Relaxed structures: Pd3Au2AgSn6

In Pd3Au2AgSn6, one Sn atom in 18 (next to 2 Ag, 1 Au and 3 Pd) was replaced by Ga or Cd. All runs used one cell of 36 atoms, in which the atoms and the lattice relaxed.

Pd3Au2AgSn6 (C2/m), relaxed in HSE06:
{"group": "C2/m", "cell": {"a": 13.413, "b": 4.176, "c": 9.181, "beta": 95.26}, "sites": [["Ag", "2d", 0, 0.5, 0.5], ["Au", "4i", 0.1663, 0, 0.8316], ["Pd", "2a", 0, 0, 0], ["Pd", "4i", 0.1651, 0.5, 0.3329], ["Sn", "4i", 0.0345, 0, 0.2971], ["Sn", "4i", 0.1339, 0.5, 0.0329], ["Sn", "4i", 0.2021, 0.5, 0.6326]]}

Ga substituting for Sn (next to 2 Ag, 1 Au and 3 Pd) in Pd3Au2AgSn6 (C2/m), 1 in 18, relaxed in r2SCAN:
36
Lattice="0.9097 0 -9.1031 6.6913 -6.2524 0.0319 -6.6913 -6.2524 -0.0319" pbc="T T T"
Pd 0.905 -8.329 -9.1
Pd 0.905 -4.176 -9.1
Sn 2.665 -10.435 -8.827
Sn 2.666 -6.252 -8.799
Sn 2.665 -2.069 -8.827
Au -1.485 -8.344 -7.586
Au 5.225 -6.252 -7.558
Au -1.485 -4.161 -7.586
Sn -5.566 -6.252 -6.472
Sn 1.062 -8.347 -6.359
Sn 1.062 -4.157 -6.359
Pd 2.807 -10.388 -6.069
Pd 2.806 -6.252 -6.057
Pd 2.807 -2.116 -6.069
Sn -2.142 -6.252 -5.766
Sn 4.594 -8.322 -5.725
Sn 4.594 -4.183 -5.725
Ag 0.482 -10.55 -4.492
Ag 0.446 -6.252 -4.54
Ag 0.482 -1.955 -4.492
Sn -3.607 -8.36 -3.372
Sn -3.607 -4.145 -3.372
Sn 3.021 -6.252 -3.324
Pd 4.84 -8.246 -2.984
Pd -1.888 -6.252 -3.007
Pd 4.84 -4.259 -2.984
Sn -0.179 -8.373 -2.732
Sn -0.179 -4.131 -2.732
Ga 6.468 -6.252 -2.635
Au -4.408 -6.252 -1.672
Au 2.387 -8.342 -1.529
Au 2.387 -4.163 -1.529
Sn -1.767 -10.417 -0.297
Sn -1.808 -6.252 -0.294
Sn -1.767 -2.087 -0.297
Pd 6.671 -6.252 -0.044

Ga substituting for Sn (next to 2 Ag, 1 Au and 3 Pd) in Pd3Au2AgSn6 (C2/m), 1 in 18, relaxed in PBEsol:
36
Lattice="0.8842 0 -9.044 6.6367 -6.2155 0.0449 -6.6367 -6.2155 -0.0449" pbc="T T T"
Pd 0.883 -8.28 -9.035
Pd 0.883 -4.151 -9.035
Sn 2.63 -10.375 -8.769
Sn 2.63 -2.056 -8.769
Sn 2.627 -6.215 -8.736
Au -1.488 -8.293 -7.544
Au 5.167 -6.215 -7.503
Au -1.488 -4.138 -7.544
Sn -5.541 -6.215 -6.435
Sn 1.031 -8.301 -6.302
Sn 1.031 -4.13 -6.302
Pd 2.775 -10.326 -6.029
Pd 2.772 -6.215 -6.017
Pd 2.775 -2.105 -6.029
Sn 4.556 -8.272 -5.681
Sn -2.128 -6.215 -5.732
Sn 4.556 -4.159 -5.681
Ag 0.473 -10.492 -4.458
Ag 0.434 -6.215 -4.508
Ag 0.473 -1.939 -4.458
Sn -3.591 -8.314 -3.36
Sn -3.591 -4.117 -3.36
Sn 2.983 -6.215 -3.302
Pd 4.786 -8.203 -2.958
Pd -1.883 -6.215 -2.994
Pd 4.786 -4.228 -2.958
Sn -0.177 -8.323 -2.72
Sn -0.177 -4.108 -2.72
Ga 6.409 -6.215 -2.613
Au -4.376 -6.215 -1.673
Au 2.363 -8.289 -1.511
Au 2.363 -4.142 -1.511
Sn -1.751 -10.355 -0.301
Sn -1.795 -6.215 -0.3
Sn -1.751 -2.076 -0.301
Pd 6.618 -6.215 -0.028

Ga substituting for Sn (next to 2 Ag, 1 Au and 3 Pd) in Pd3Au2AgSn6 (C2/m), 1 in 18, relaxed in HSE06:
36
Lattice="0.9242 0 -9.099 6.6947 -6.2427 0.0215 -6.6947 -6.2427 -0.0215" pbc="T T T"
Pd 0.922 -8.322 -9.096
Pd 0.922 -4.163 -9.096
Sn 2.689 -10.422 -8.829
Sn 2.673 -6.243 -8.791
Sn 2.689 -2.064 -8.829
Au -1.468 -8.325 -7.576
Au 5.238 -6.243 -7.566
Au -1.468 -4.161 -7.576
Sn -5.551 -6.243 -6.461
Sn 1.078 -8.334 -6.36
Sn 1.078 -4.151 -6.36
Pd 2.82 -10.367 -6.078
Pd 2.823 -6.243 -6.055
Pd 2.82 -2.119 -6.078
Sn -2.148 -6.243 -5.752
Sn 4.608 -8.311 -5.734
Sn 4.608 -4.174 -5.734
Ag 0.493 -10.545 -4.482
Ag 0.452 -6.243 -4.542
Ag 0.493 -1.941 -4.482
Sn -3.599 -8.343 -3.369
Sn -3.599 -4.142 -3.369
Sn 3.035 -6.243 -3.329
Pd 4.831 -8.252 -2.997
Pd -1.881 -6.243 -2.995
Pd 4.831 -4.233 -2.997
Sn -0.177 -8.36 -2.729
Sn -0.177 -4.125 -2.729
Ga 6.434 -6.243 -2.615
Au -4.415 -6.243 -1.675
Au 2.388 -8.324 -1.531
Au 2.388 -4.161 -1.531
Sn -1.765 -10.401 -0.298
Sn -1.805 -6.243 -0.292
Sn -1.765 -2.084 -0.298
Pd 6.682 -6.243 -0.037

Cd substituting for Sn (next to 2 Ag, 1 Au and 3 Pd) in Pd3Au2AgSn6 (C2/m), 1 in 18, relaxed in r2SCAN:
36
Lattice="0.8928 0 -9.1239 6.701 -6.2711 0.0453 -6.701 -6.2711 -0.0453" pbc="T T T"
Pd 0.911 -8.36 -9.121
Pd -5.789 -6.271 -9.109
Pd 0.911 -4.183 -9.121
Sn 2.668 -10.454 -8.817
Sn 2.667 -6.271 -8.823
Sn 2.668 -2.088 -8.817
Au -1.488 -8.379 -7.619
Au 5.214 -6.271 -7.576
Au -1.488 -4.163 -7.619
Sn 1.076 -8.349 -6.401
Sn -5.633 -6.271 -6.397
Sn 1.076 -4.193 -6.401
Pd 2.8 -10.448 -6.064
Pd 2.813 -6.271 -6.084
Pd 2.8 -2.094 -6.064
Sn 4.57 -8.361 -5.755
Sn -2.127 -6.271 -5.801
Sn 4.57 -4.181 -5.755
Ag 0.425 -10.446 -4.556
Ag 0.425 -2.096 -4.556
Ag 0.468 -6.271 -4.539
Sn -3.718 -8.325 -3.364
Sn -3.718 -4.217 -3.364
Sn 3.091 -6.271 -3.342
Pd -1.954 -10.395 -3.074
Pd -1.954 -2.147 -3.074
Pd -1.913 -6.271 -3.049
Sn -0.189 -8.366 -2.726
Cd 6.504 -6.271 -2.681
Sn -0.189 -4.176 -2.726
Au 2.384 -8.353 -1.523
Au -4.329 -6.271 -1.541
Au 2.384 -4.189 -1.523
Sn -1.736 -10.463 -0.341
Sn -1.751 -6.271 -0.296
Sn -1.736 -2.08 -0.341

Cd substituting for Sn (next to 2 Ag, 1 Au and 3 Pd) in Pd3Au2AgSn6 (C2/m), 1 in 18, relaxed in PBEsol:
36
Lattice="0.8677 0 -9.0627 6.6433 -6.2374 0.0577 -6.6433 -6.2374 -0.0577" pbc="T T T"
Pd 0.882 -8.315 -9.061
Pd -5.755 -6.237 -9.063
Pd 0.882 -4.16 -9.061
Sn 2.627 -10.396 -8.754
Sn 2.624 -6.237 -8.758
Sn 2.627 -2.078 -8.754
Au -1.49 -8.334 -7.574
Au -1.49 -4.141 -7.574
Au 5.156 -6.237 -7.519
Sn -5.6 -6.237 -6.36
Sn 1.048 -8.307 -6.345
Sn 1.048 -4.168 -6.345
Pd 2.77 -10.392 -6.02
Pd 2.782 -6.237 -6.038
Pd 2.77 -2.083 -6.02
Sn -2.111 -6.237 -5.766
Sn 4.529 -8.316 -5.709
Sn 4.529 -4.159 -5.709
Ag 0.414 -10.395 -4.524
Ag 0.455 -6.237 -4.509
Ag 0.414 -2.08 -4.524
Sn -3.7 -8.283 -3.35
Sn -3.7 -4.192 -3.35
Sn 3.052 -6.237 -3.314
Pd -1.944 -10.338 -3.058
Pd -1.944 -2.137 -3.058
Pd -1.909 -6.237 -3.032
Sn -0.186 -8.319 -2.718
Cd 6.442 -6.237 -2.654
Sn -0.186 -4.156 -2.718
Au 2.36 -8.308 -1.506
Au -4.298 -6.237 -1.54
Au 2.36 -4.167 -1.506
Sn -1.72 -10.41 -0.345
Sn -1.741 -6.237 -0.299
Sn -1.72 -2.065 -0.345

Cd substituting for Sn (next to 2 Ag, 1 Au and 3 Pd) in Pd3Au2AgSn6 (C2/m), 1 in 18, relaxed in HSE06:
36
Lattice="0.9156 0 -9.1155 6.7092 -6.2604 0.0293 -6.7092 -6.2604 -0.0293" pbc="T T T"
Pd -5.773 -6.26 -9.077
Sn 2.69 -10.437 -8.813
Sn 2.691 -6.26 -8.822
Sn 2.69 -2.084 -8.813
Au -1.469 -8.365 -7.605
Au 5.242 -6.26 -7.573
Au -1.469 -4.155 -7.605
Sn 1.1 -8.331 -6.403
Sn -5.616 -6.26 -6.372
Sn 1.1 -4.19 -6.403
Pd 2.822 -10.431 -6.066
Pd 2.832 -6.26 -6.09
Pd 2.822 -2.09 -6.066
Sn 4.581 -8.348 -5.757
Sn -2.117 -6.26 -5.789
Sn 4.581 -4.173 -5.757
Ag 0.433 -10.416 -4.56
Ag 0.433 -2.105 -4.56
Ag 0.483 -6.26 -4.533
Sn -3.718 -8.304 -3.352
Sn -3.718 -4.216 -3.352
Sn 3.117 -6.26 -3.347
Pd -1.955 -10.366 -3.064
Pd -1.955 -2.155 -3.064
Pd -1.91 -6.26 -3.041
Sn -0.188 -8.349 -2.719
Cd 6.515 -6.26 -2.691
Sn -0.188 -4.171 -2.719
Au 2.386 -8.338 -1.531
Au -4.324 -6.26 -1.52
Au 2.386 -4.183 -1.531
Sn -1.739 -10.447 -0.336
Sn -1.746 -6.26 -0.289
Sn -1.739 -2.073 -0.336
Pd 0.017 -8.346 0.001
Pd 0.017 -4.175 0.001
